LiBiTi2O6 (P4/mmm)

LiBiTi2O6 was modelled from LiBiSn2O6 (P4/mmm; itself made from PbTiO3 by substitution) by replacing Sn by Ti.

We optimised the atoms and lattice with plane-wave PBE, keeping the symmetry. For comparison we relaxed it with the machine-learned potential MACE-MPA-0 and r2SCAN.

Computing times, on virtual CPUs of a shared Intel Xeon (Granite Rapids) server
Method | k-points | One run
PBE | 8×8×4 | 27 s on 1 CPU
r2SCAN | 8×8×4 | 36 s on 1 CPU
MACE-MPA-0 | n/a | under 1 s on 1 CPU
One run is the wall time to compute the 10-atom cell from scratch, at fixed geometry with those k-points, plus any analysis of its bands, orbitals and charges, which differs between methods.

A machine-learned potential finds that this structure, once disturbed, distorts and gains at least 117 meV per atom. Spin-orbit coupling is left out of the properties listed below, though the crystal holds Bi.

The crystal is tetragonal, P4/mmm (No. 123), with a = 3.873 Å, c = 7.829 Å. Its sites are Li 1b (0, 0, 1/2); O 4i (0, 1/2, 0.235), 1c (1/2, 1/2, 0), 1d (1/2, 1/2, 1/2); Ti 2h (1/2, 1/2, 0.260); Bi 1a (0, 0, 0). Ti has 6 O at 1.88 to 2.03 Å.

At 0 K, PBE finds it unstable, with imaginary vibration at the zone centre (down to 227i cm⁻¹).

Band gap (eV): PBE gives 2.02, r2SCAN gives 2.44
Formation energy (eV/atom): PBE gives −2.328, MACE-MPA-0 gives −2.486, r2SCAN gives −2.546
Volume per atom (Å³): PBE gives 11.74, MACE-MPA-0 gives 11.78, r2SCAN gives 11.49
Bulk modulus (GPa): PBE gives 178, MACE-MPA-0 gives 169
Shear modulus (GPa): PBE gives 74, MACE-MPA-0 gives 74
Debye temperature from elasticity (K): PBE gives 526, MACE-MPA-0 gives 526
Highest TO phonon at Γ (cm⁻¹): PBE gives 759, MACE-MPA-0 gives 785

In PBE the gap is indirect; the valence edge is mainly O p; the conduction edge is mainly Ti d.